Zr3Ti2NbN6 (C2/m)

Zr3Ti2NbN6 was built from ZrN (Fm-3m) by replacing 50% of the Zr by Nb in an ordered pattern, then replacing 66.7% of the Nb by Ti in an ordered pattern.

The DFT code relaxed the cell in r2SCAN, with the DFT code's soft PAW datasets, plane waves to 500 eV, Gaussian smearing of 0.1 eV. A copy was also relaxed with PBEsol and the machine-learned potential SevenNet-0.

Computing times, on virtual CPUs of a shared AMD EPYC server
Method | k-points | One run
r2SCAN | 8×8×6 | 90 s on 1 CPU
PBEsol | 8×8×6 | 48 s on 1 CPU
SevenNet-0 | n/a | under 1 s on 1 CPU
One run is the wall time to compute the 12-atom cell from scratch, at fixed geometry with those k-points, plus any analysis of its bands, orbitals and charges, which differs between methods.

The density of states is a broadened average over interpolated bands, and can be 20% or more from the value at the Fermi level itself.

The crystal is monoclinic (C2/m). Its primitive cell in fractional coordinates:
a, b, c = 4.464, 5.454, 6.301 Å; α, β, γ = 73.24°, 90°, 65.84°
N 0.8386 0.3228 0.1612
N 0.1667 0.6667 0.8333
N 0.4947 0.0105 0.5055
N 0.4956 0.0087 0.991
N 0.8377 0.3246 0.6756
N 0.1667 0.6667 0.3333
Ti 0.0008 0.9984 0.9987
Ti 0.3326 0.3349 0.6679
Nb 0.6667 0.6667 0.3333
Zr 0.335 0.33 0.1671
Zr 0.6667 0.6667 0.8333
Zr 0.9983 0.0034 0.4996

Property | Method and value
Formation energy (eV/atom) | r2SCAN gives −1.758, PBEsol gives −1.750, SevenNet-0 gives −1.580
Volume per atom (Å³) | r2SCAN gives 11.07, PBEsol gives 10.83, SevenNet-0 gives 11.33
Bulk modulus (GPa) | PBEsol gives 284, SevenNet-0 gives 275
Density of states within 0.4 eV of E_F (states/eV per atom) | r2SCAN gives 0.42, PBEsol gives 0.41

It has no band gap in r2SCAN, and the states at the Fermi level are mainly Ti d and Zr d.

At 0 K, r2SCAN finds no imaginary vibration at the zone centre, though SevenNet-0 finds a vibration that is very soft or unstable. Its r2SCAN energy of mixing from ZrNbN2 and ZrTiN2 in the P4/mmm structure is −8 meV/atom.